Relaxed structures: HfTiW4

Shear strain was applied to HfTiW4 between [001] and [110]. The strain is the decrease of the right angle between them, in hundredths of a radian. Only the atoms relaxed in the strained cells.

HfTiW4 (F-43m), relaxed in r2SCAN (VASP):
{"group": "F-43m", "cell": {"a": 7.489}, "sites": [["Hf", "4d", 0.25, 0.25, 0.75], ["Ti", "4a", 0, 0, 0], ["W", "16e", 0.1251, 0.1251, 0.3749]]}

HfTiW4 (F-43m), +1.5% shear strain between [001] and [110], relaxed in PBE (GPAW):
{"group": "Cm", "cell": {"a": 9.178, "b": 5.336, "c": 5.337, "beta": 124.69}, "sites": [["Hf", "2a", 0.25, 0.5, 0.2496], ["Ti", "2a", 0, 0, 0.9998], ["W", "2a", 0.3749, 0, 0.1249], ["W", "2a", 0.375, 0, 0.6252], ["W", "4b", 0.1251, 0.2499, 0.6253]]}

HfTiW4 (F-43m), +1.5% shear strain between [001] and [110], relaxed in r2SCAN (VASP):
{"group": "Cm", "cell": {"a": 9.107, "b": 5.296, "c": 5.296, "beta": 124.69}, "sites": [["Hf", "2a", 0.25, 0.5, 0.2496], ["Ti", "2a", 0, 0, 0.9999], ["W", "2a", 0.3749, 0, 0.1249], ["W", "2a", 0.375, 0, 0.6252], ["W", "4b", 0.1251, 0.2499, 0.6252]]}

HfTiW4 (F-43m), +3% shear strain between [001] and [110], relaxed in PBE (GPAW):
{"group": "Cm", "cell": {"a": 9.112, "b": 5.336, "c": 5.337, "beta": 124.11}, "sites": [["Hf", "2a", 0.25, 0.5, 0.2492], ["Ti", "2a", 0, 0, 0.9996], ["W", "2a", 0.3749, 0, 0.125], ["W", "2a", 0.375, 0, 0.6254], ["W", "4b", 0.1251, 0.2499, 0.6254]]}

HfTiW4 (F-43m), +3% shear strain between [001] and [110], relaxed in r2SCAN (VASP):
{"group": "Cm", "cell": {"a": 9.043, "b": 5.296, "c": 5.296, "beta": 124.11}, "sites": [["Hf", "2a", 0.25, 0.5, 0.2491], ["Ti", "2a", 0, 0, 0.9998], ["W", "2a", 0.3749, 0, 0.125], ["W", "2a", 0.375, 0, 0.6253], ["W", "4b", 0.1251, 0.2499, 0.6254]]}

HfTiW4 (F-43m), +4.5% shear strain between [001] and [110], relaxed in PBE (GPAW):
{"group": "Cm", "cell": {"a": 9.047, "b": 5.336, "c": 5.338, "beta": 123.54}, "sites": [["Hf", "2a", 0.25, 0.5, 0.2488], ["Ti", "2a", 0.0001, 0, 0.9993], ["W", "2a", 0.3748, 0, 0.1251], ["W", "2a", 0.375, 0, 0.6255], ["W", "4b", 0.1251, 0.2499, 0.6256]]}

HfTiW4 (F-43m), +4.5% shear strain between [001] and [110], relaxed in r2SCAN (VASP):
{"group": "Cm", "cell": {"a": 8.978, "b": 5.296, "c": 5.297, "beta": 123.54}, "sites": [["Hf", "2a", 0.25, 0.5, 0.2487], ["Ti", "2a", 0.0001, 0, 0.9996], ["W", "2a", 0.3748, 0, 0.1251], ["W", "2a", 0.375, 0, 0.6254], ["W", "4b", 0.1251, 0.2499, 0.6256]]}
